Relaxed structures: Al3P2As

One point defect at a time was put into Al3P2As: Al vacancy (site 2 of 4); Al-on-As antisite. The perfect cell has 48 atoms. Its lattice was held, and the atoms relaxed.

Al3P2As (P-4m2), relaxed in r2SCAN+D3(BJ)-ATM:
{"group": "P-4m2", "cell": {"a": 3.909, "c": 16.555}, "sites": [["Al", "1a", 0, 0, 0], ["Al", "1c", 0.5, 0.5, 0.5], ["Al", "2e", 0, 0, 0.3257], ["Al", "2f", 0.5, 0.5, 0.1627], ["As", "2g", 0, 0.5, 0.5871], ["P", "2g", 0, 0.5, 0.2442], ["P", "2g", 0, 0.5, 0.9186]]}

A neutral Al vacancy (site 2 of 4) in Al3P2As (P-4m2), 48-atom cell, relaxed in r2SCAN (doubtful: the cell, or its vacuum, may be too small for this result):
{"group": "Imm2", "cell": {"a": 7.842, "b": 7.842, "c": 33.255}, "sites": [["Al", "2a", 0, 0, 0.1693], ["Al", "2a", 0, 0, 0.3195], ["Al", "2a", 0, 0, 0.5015], ["Al", "2a", 0, 0, 0.6665], ["Al", "2a", 0, 0, 0.8313], ["Al", "2a", 0, 0, 0.9968], ["Al", "2b", 0, 0.5, 0.0063], ["Al", "2b", 0, 0.5, 0.1677], ["Al", "2b", 0, 0.5, 0.4991], ["Al", "2b", 0, 0.5, 0.6688], ["Al", "2b", 0, 0.5, 0.8302], ["Al", "8e", 0.2429, 0.2654, 0.9143], ["Al", "8e", 0.2474, 0.2398, 0.749], ["Al", "8e", 0.2497, 0.2541, 0.5873], ["As", "4c", 0.2395, 0.5, 0.9618], ["As", "4c", 0.2442, 0.5, 0.4533], ["As", "4d", 0, 0.239, 0.0442], ["As", "4d", 0, 0.2533, 0.5436], ["P", "4c", 0.2401, 0.5, 0.7862], ["P", "4c", 0.2485, 0.5, 0.1263], ["P", "4c", 0.2492, 0.5, 0.2915], ["P", "4c", 0.2499, 0.5, 0.6287], ["P", "4d", 0, 0.1465, 0.3808], ["P", "4d", 0, 0.2463, 0.7074], ["P", "4d", 0, 0.2525, 0.2089], ["P", "4d", 0, 0.2534, 0.8718]]}

A neutral Al vacancy (site 2 of 4) in Al3P2As (P-4m2), 48-atom cell, relaxed in PBEsol (doubtful: the cell, or its vacuum, may be too small for this result):
{"group": "Imm2", "cell": {"a": 7.833, "b": 7.833, "c": 33.196}, "sites": [["Al", "2a", 0, 0, 0.1696], ["Al", "2a", 0, 0, 0.3188], ["Al", "2a", 0, 0, 0.5011], ["Al", "2a", 0, 0, 0.6665], ["Al", "2a", 0, 0, 0.8299], ["Al", "2a", 0, 0, 0.9962], ["Al", "2b", 0, 0.5, 0.0068], ["Al", "2b", 0, 0.5, 0.1679], ["Al", "2b", 0, 0.5, 0.499], ["Al", "2b", 0, 0.5, 0.6697], ["Al", "2b", 0, 0.5, 0.8301], ["Al", "8e", 0.2424, 0.2655, 0.9138], ["Al", "8e", 0.248, 0.2371, 0.7494], ["Al", "8e", 0.2494, 0.2546, 0.5875], ["As", "4c", 0.2383, 0.5, 0.9616], ["As", "4c", 0.2437, 0.5, 0.4529], ["As", "4d", 0, 0.2372, 0.0443], ["As", "4d", 0, 0.253, 0.5435], ["P", "4c", 0.2391, 0.5, 0.7857], ["P", "4c", 0.2402, 0.5, 0.2929], ["P", "4c", 0.2483, 0.5, 0.1264], ["P", "4c", 0.2492, 0.5, 0.6291], ["P", "4d", 0, 0.1459, 0.3807], ["P", "4d", 0, 0.2449, 0.7079], ["P", "4d", 0, 0.2521, 0.8712], ["P", "4d", 0, 0.2525, 0.209]]}

A neutral Al vacancy (site 2 of 4) in Al3P2As (P-4m2), 48-atom cell, relaxed in r2SCAN+D3(BJ)-ATM (doubtful: the cell, or its vacuum, may be too small for this result):
{"group": "Imm2", "cell": {"a": 7.819, "b": 7.819, "c": 33.11}, "sites": [["Al", "2a", 0, 0, 0.1694], ["Al", "2a", 0, 0, 0.3192], ["Al", "2a", 0, 0, 0.5014], ["Al", "2a", 0, 0, 0.6665], ["Al", "2a", 0, 0, 0.8311], ["Al", "2a", 0, 0, 0.9966], ["Al", "2b", 0, 0.5, 0.0063], ["Al", "2b", 0, 0.5, 0.1677], ["Al", "2b", 0, 0.5, 0.4991], ["Al", "2b", 0, 0.5, 0.6691], ["Al", "2b", 0, 0.5, 0.8302], ["Al", "8e", 0.243, 0.2651, 0.9142], ["Al", "8e", 0.2479, 0.2389, 0.7492], ["Al", "8e", 0.2496, 0.2543, 0.5873], ["As", "4c", 0.2395, 0.5, 0.9617], ["As", "4c", 0.244, 0.5, 0.4531], ["As", "4d", 0, 0.2387, 0.0442], ["As", "4d", 0, 0.2533, 0.5436], ["P", "4c", 0.2398, 0.5, 0.7861], ["P", "4c", 0.246, 0.5, 0.2921], ["P", "4c", 0.2485, 0.5, 0.1263], ["P", "4c", 0.2496, 0.5, 0.6288], ["P", "4d", 0, 0.147, 0.3806], ["P", "4d", 0, 0.2457, 0.7077], ["P", "4d", 0, 0.2526, 0.2089], ["P", "4d", 0, 0.2532, 0.8717]]}

A neutral Al-on-As antisite in Al3P2As (P-4m2), 48-atom cell, spin-polarized, relaxed in r2SCAN:
48
Lattice="0 7.8419 0 -7.8419 0 0 3.9209 3.9209 16.6273" pbc="T T T"
P -5.881 3.921 1.332
P -1.96 3.921 1.292
P -5.881 7.842 1.348
P -1.96 7.842 1.341
Al -5.881 1.967 2.688
Al -1.96 1.986 2.651
Al -5.881 5.875 2.688
Al -1.96 5.856 2.651
P -3.902 1.988 4.013
P -0.019 1.988 4.013
P -3.902 5.854 4.013
P -0.019 5.854 4.013
Al -3.868 7.842 5.309
Al -0.053 7.842 5.309
Al -3.907 3.921 5.401
Al -0.014 3.921 5.401
As -5.881 3.921 6.847
As -1.96 3.921 6.862
Al -5.881 7.842 6.865
As -1.96 7.842 6.867
Al -1.96 1.967 8.313
Al -1.96 5.875 8.313
Al 1.96 2.036 8.43
Al 1.96 5.806 8.43
As -3.888 5.86 9.808
As -0.033 5.86 9.808
As -3.888 9.824 9.808
As -0.033 9.824 9.808
Al -3.915 7.842 11.23
Al -0.006 7.842 11.23
Al -3.892 3.921 11.274
Al -0.028 3.921 11.274
P -1.96 3.921 12.636
P 1.96 3.921 12.579
P -1.96 7.842 12.586
P 1.96 7.842 12.572
Al -1.96 5.89 13.946
Al 1.96 5.882 13.927
Al -1.96 9.794 13.946
Al 1.96 9.801 13.927
P -3.923 5.88 15.275
P 0.003 5.88 15.275
P -3.923 9.804 15.275
P 0.003 9.804 15.275
Al -3.921 3.921 16.624
Al 0 3.921 16.624
Al -3.915 7.842 16.608
Al -0.006 7.842 16.608

A neutral Al-on-As antisite in Al3P2As (P-4m2), 48-atom cell, spin-polarized, relaxed in PBEsol:
48
Lattice="0 7.8334 0 -7.8334 0 0 3.9167 3.9167 16.5979" pbc="T T T"
P -5.875 3.917 1.329
P -1.958 3.917 1.283
P -5.875 7.833 1.345
P -1.958 7.833 1.339
Al -1.958 1.986 2.64
Al -1.958 5.847 2.64
Al -5.875 1.964 2.681
Al -5.875 5.869 2.681
P -3.897 1.987 4.001
P -0.02 1.987 4.001
P -3.897 5.847 4.001
P -0.02 5.847 4.001
Al -3.868 7.833 5.291
Al -0.049 7.833 5.291
Al -3.904 3.917 5.387
Al -0.012 3.917 5.387
As -5.875 3.917 6.835
As -1.958 3.917 6.847
As -1.958 7.833 6.848
Al -5.875 7.833 6.858
Al -1.958 1.964 8.295
Al -1.958 5.87 8.295
Al 1.958 2.031 8.417
Al 1.958 5.803 8.417
As -3.882 5.853 9.793
As -0.035 5.853 9.793
As -3.882 9.814 9.793
As -0.035 9.814 9.793
Al -3.911 7.833 11.215
Al -0.006 7.833 11.215
Al -3.885 3.917 11.263
Al -0.031 3.917 11.263
P -1.958 3.917 12.624
P 1.958 3.917 12.559
P -1.958 7.833 12.568
P 1.958 7.833 12.553
Al -1.958 5.885 13.926
Al 1.958 5.876 13.904
Al -1.958 9.782 13.926
Al 1.958 9.791 13.904
P -3.92 5.873 15.25
P 0.003 5.873 15.25
P -3.92 9.794 15.25
P 0.003 9.794 15.25
Al -3.916 3.917 16.595
Al 0 3.917 16.595
Al -3.909 7.833 16.577
Al -0.007 7.833 16.577

A neutral Al-on-As antisite in Al3P2As (P-4m2), 48-atom cell, spin-polarized, relaxed in r2SCAN+D3(BJ)-ATM:
48
Lattice="0 7.8186 0 -7.8186 0 0 3.9093 3.9093 16.5552" pbc="T T T"
P -5.864 3.909 1.327
P -1.955 3.909 1.286
P -5.864 7.819 1.342
P -1.955 7.819 1.334
Al -1.955 1.979 2.639
Al -1.955 5.839 2.639
Al -5.864 1.96 2.676
Al -5.864 5.858 2.676
P -3.891 1.981 3.995
P -0.019 1.981 3.995
P -3.891 5.837 3.995
P -0.019 5.837 3.995
Al -3.858 7.819 5.288
Al -0.052 7.819 5.288
Al -3.894 3.909 5.375
Al -0.015 3.909 5.375
As -5.864 3.909 6.813
As -1.955 3.909 6.832
Al -5.864 7.819 6.835
As -1.955 7.819 6.837
Al -1.955 1.961 8.276
Al -1.955 5.858 8.276
Al 1.955 2.033 8.393
Al 1.955 5.785 8.393
As -3.877 5.842 9.765
As -0.033 5.842 9.765
As -3.877 9.795 9.765
As -0.033 9.795 9.765
Al -3.881 3.909 11.227
Al -0.029 3.909 11.227
Al -3.904 7.819 11.181
Al -0.005 7.819 11.181
P 1.955 3.909 12.525
P -1.955 7.819 12.531
P 1.955 7.819 12.518
P -1.955 3.909 12.583
Al -1.955 5.873 13.886
Al 1.955 5.865 13.867
Al -1.955 9.764 13.886
Al 1.955 9.772 13.867
P -3.912 5.863 15.209
P 0.003 5.863 15.209
P -3.912 9.774 15.209
P 0.003 9.774 15.209
Al -3.903 7.819 16.537
Al -0.006 7.819 16.537
Al -3.909 3.909 16.552
Al -0.001 3.909 16.552
